Relaxed structures: CoNi2Al3

Films of CoNi2Al3 with (010) faces were cut to different thicknesses. Each has the bulk's composition, and bare surfaces. Indices refer to the conventional cell of the ordered crystal (P21/m). On the cubic axes of the simpler crystal in which Co and Ni aren't told apart, (010) is of the type {110}. The in-plane lattice was held at the bulk's, and all atoms relaxed.

The (010) surface of CoNi2Al3 (P21/m), 4.0 Å film, relaxed in PBEsol (VASP):
12
Lattice="7.0088 -0.0082 0 -0.0259 4.9351 0 0 0 15.0118" pbc="T T F"
Al 4.082 0.809 6.412
Al 1.765 2.485 6.402
Al 6.38 4.094 6.373
Ni 1.719 0.01 6.6
Ni 6.44 1.628 6.616
Co 4.081 3.282 6.63
Co 2.902 1.645 8.382
Ni 0.543 3.299 8.396
Ni 5.264 4.917 8.412
Al 0.603 0.833 8.638
Al 5.218 2.442 8.61
Al 2.9 4.118 8.6

The (010) surface of CoNi2Al3 (P21/m), 6.0 Å film, relaxed in PBEsol (VASP):
18
Lattice="7.0088 -0.0082 0 -0.0259 4.9351 0 0 0 17.0235" pbc="T T F"
Al 4.076 0.816 6.413
Al 1.766 2.47 6.422
Al 6.387 4.104 6.37
Ni 6.419 1.645 6.605
Co 4.082 3.283 6.601
Ni 1.713 4.93 6.608
Al 0.594 0.838 8.512
Co 2.903 1.632 8.512
Al 5.209 2.455 8.512
Ni 0.551 3.304 8.512
Al 2.919 4.099 8.512
Ni 5.252 4.921 8.512
Ni 6.419 1.645 10.419
Co 4.082 3.283 10.423
Ni 1.713 4.93 10.415
Al 4.076 0.816 10.611
Al 1.766 2.47 10.602
Al 6.387 4.104 10.654

The (010) surface of CoNi2Al3 (P21/m), 8.0 Å film, relaxed in PBEsol (VASP):
24
Lattice="7.0088 -0.0082 0 -0.0259 4.9351 0 0 0 19.0353" pbc="T T F"
Al 4.078 0.818 6.414
Al 1.766 2.476 6.424
Al 6.389 4.103 6.384
Ni 1.745 -0.002 6.603
Ni 6.417 1.646 6.605
Co 4.083 3.285 6.601
Al 0.594 0.831 8.5
Co 2.905 1.636 8.532
Al 5.21 2.464 8.51
Ni 0.565 3.294 8.545
Al 2.918 4.099 8.508
Ni 5.238 4.928 8.542
Ni 1.744 -0.001 10.493
Al 4.065 0.828 10.527
Ni 6.418 1.632 10.491
Al 1.773 2.463 10.525
Co 4.078 3.291 10.504
Al 6.389 4.096 10.535
Ni 5.263 -0.006 12.433
Co 2.9 1.642 12.434
Ni 0.566 3.281 12.43
Al 5.217 2.451 12.612
Al 2.905 4.108 12.622
Al 0.594 0.824 12.651
